Relaxed structures: Co2NiSi6

In Co2NiSi6, every Co atom was replaced by Ti, Ru or Ir. Each began in the structure of Co2NiSi6, and the atoms and the lattice relaxed within its symmetry.

Ir2NiSi6 (Immm), relaxed in PBE:
{"group": "Immm", "cell": {"a": 3.974, "b": 5.629, "c": 11.951}, "sites": [["Ir", "4i", 0, 0, 0.3358], ["Ni", "2a", 0, 0, 0], ["Si", "4h", 0, 0.2655, 0.5], ["Si", "8l", 0, 0.2412, 0.1625]]}

Ru2NiSi6 (Immm), held on the lattice of Co2NiSi6, relaxed in PBE:
{"group": "Immm", "cell": {"a": 3.794, "b": 5.384, "c": 11.397}, "sites": [["Ni", "2a", 0, 0, 0], ["Ru", "4i", 0, 0, 0.3473], ["Si", "4h", 0, 0.2816, 0.5], ["Si", "8l", 0, 0.235, 0.1675]]}
